Monoclinic La2Cu2Au3 from first principles

La2Cu2Au3 was built from La2Pd2Au3 (C2/m) by replacing Pd by Cu.

Method
r2SCAN: meta-GGA DFT (VASP), gave the structure
PBEsol: plane-wave DFT (Quantum ESPRESSO), relaxed for itself
MACE-MPA-0: machine-learned potential, relaxed for itself

Computing times, on virtual CPUs of a shared Intel Xeon server
Method | k-points | One run
r2SCAN (VASP) | 9×9×6 | not given
PBEsol (Quantum ESPRESSO) | 9×9×6 | 6.4 min on 8 CPUs
TASK (VASP) | 9×9×6 | not given
MACE-MPA-0 | n/a | under 1 s on 1 CPU
One run is the wall time to compute the 7-atom cell from scratch, at fixed geometry with those k-points, plus any analysis of its bands, orbitals and charges, which differs between methods.

The density of states is a broadened average over interpolated bands, and can be 20% or more from the value at the Fermi level itself.

Properties
Property | r2SCAN | PBEsol | MACE-MPA-0
Formation energy (eV/atom) | −0.582 | −0.519 | −0.549
Volume per atom (Å³) | 20.89 | 20.10 | 21.34
Bulk modulus (GPa) | n/a | n/a | 81
Density of states at E_F (states/eV per atom) | 0.57 | 0.60 | n/a

It has no band gap in r2SCAN. r2SCAN in the program GPAW has no result, as it didn't converge within the allowed steps.

Stability
At 0 K, MACE-MPA-0 finds no imaginary vibration in a supercell of 56 atoms.

Structure
The crystal is monoclinic, C2/m (No. 12), with a = 10.201 Å, b = 4.175 Å, c = 7.347 Å, β = 110.8°. Its sites are Cu 4i (0.6500, 0, 0.209); La 4i (0.3672, 0, 0.237); Au 2a (0, 0, 0), 4i (0.1281, 0, 0.435).